Relaxed structures: BeSe

In BeSe, every Se atom was replaced by O, S or Te. Each began in the structure of BeSe, and the atoms and the lattice relaxed within its symmetry.

BeSe (F-43m), relaxed in LDA (Quantum ESPRESSO):
{"group": "F-43m", "cell": {"a": 5.081}, "sites": [["Be", "4a", 0, 0, 0], ["Se", "4c", 0.25, 0.25, 0.25]]}

BeS (F-43m), held on the lattice of BeSe, relaxed in r2SCAN (our DFT code):
{"group": "F-43m", "cell": {"a": 5.162}, "sites": [["Be", "4a", 0, 0, 0], ["S", "4c", 0.25, 0.25, 0.25]]}

BeS (F-43m), held on the lattice of BeSe, relaxed in PBEsol (VASP):
{"group": "F-43m", "cell": {"a": 5.135}, "sites": [["Be", "4a", 0, 0, 0], ["S", "4c", 0.25, 0.25, 0.25]]}

BeS (F-43m), held on the lattice of BeSe, relaxed in rSCAN (VASP):
{"group": "F-43m", "cell": {"a": 5.157}, "sites": [["Be", "4a", 0, 0, 0], ["S", "4c", 0.25, 0.25, 0.25]]}
